Relaxed structures: MnNiPdSe6

In MnNiPdSe6, every Mn atom was replaced by Tc or Re. Each began in the structure of MnNiPdSe6, and the atoms and the lattice relaxed within its symmetry.

MnNiPdSe6 (P312), spin-polarized, not the ground state, relaxed in rev-vdW-DF2 (VASP):
{"group": "P312", "cell": {"a": 6.296, "c": 5.049}, "sites": [["Mn", "1a", 0, 0, 0], ["Ni", "1c", "1/3", "2/3", 0], ["Pd", "1e", "2/3", "1/3", 0], ["Se", "6l", 0.0139, 0.3355, 0.2585]]}

TcNiPdSe6 (P312), spin-polarized, unstable to distortion according to a learned potential, relaxed in rVV10 (our DFT code):
{"group": "P312", "cell": {"a": 6.436, "c": 5.236}, "sites": [["Ni", "1c", "1/3", "2/3", 0], ["Pd", "1e", "2/3", "1/3", 0], ["Se", "6l", 0.0156, 0.3427, 0.2577], ["Tc", "1a", 0, 0, 0]]}

TcNiPdSe6 (P312), spin-polarized, unstable to distortion according to a learned potential, relaxed in rev-vdW-DF2 (VASP) (doubtful):
{"group": "P312", "cell": {"a": 6.301, "c": 5.095}, "sites": [["Ni", "1c", "1/3", "2/3", 0], ["Pd", "1e", "2/3", "1/3", 0], ["Se", "6l", 0.0164, 0.3392, 0.2635], ["Tc", "1a", 0, 0, 0]]}

ReNiPdSe6 (P312), unstable to distortion according to a learned potential, relaxed in rVV10 (our DFT code):
{"group": "P312", "cell": {"a": 6.4, "c": 5.282}, "sites": [["Ni", "1c", "1/3", "2/3", 0], ["Pd", "1e", "2/3", "1/3", 0], ["Re", "1a", 0, 0, 0], ["Se", "6l", 0.0162, 0.338, 0.2593]]}

ReNiPdSe6 (P312), unstable to distortion according to a learned potential, relaxed in rev-vdW-DF2 (VASP):
{"group": "P312", "cell": {"a": 6.302, "c": 5.158}, "sites": [["Ni", "1c", "1/3", "2/3", 0], ["Pd", "1e", "2/3", "1/3", 0], ["Re", "1a", 0, 0, 0], ["Se", "6l", 0.0159, 0.3385, 0.2634]]}

ReNiPdSe6 (P312), held on the lattice of MnNiPdSe6, relaxed in r2SCAN+rVV10 (our DFT code):
{"group": "P312", "cell": {"a": 6.267, "c": 5.218}, "sites": [["Ni", "1c", "1/3", "2/3", 0], ["Pd", "1e", "2/3", "1/3", 0], ["Re", "1a", 0, 0, 0], ["Se", "6l", 0.0158, 0.3393, 0.2571]]}

ReNiPdSe6 (P312), held on the lattice of MnNiPdSe6, relaxed in rVV10 (our DFT code):
{"group": "P312", "cell": {"a": 6.388, "c": 5.195}, "sites": [["Ni", "1c", "1/3", "2/3", 0], ["Pd", "1e", "2/3", "1/3", 0], ["Re", "1a", 0, 0, 0], ["Se", "6l", 0.0164, 0.338, 0.2629]]}

ReNiPdSe6 (P312), held on the lattice of MnNiPdSe6, relaxed in rev-vdW-DF2 (VASP):
{"group": "P312", "cell": {"a": 6.296, "c": 5.049}, "sites": [["Ni", "1c", "1/3", "2/3", 0], ["Pd", "1e", "2/3", "1/3", 0], ["Re", "1a", 0, 0, 0], ["Se", "6l", 0.0161, 0.3384, 0.2674]]}
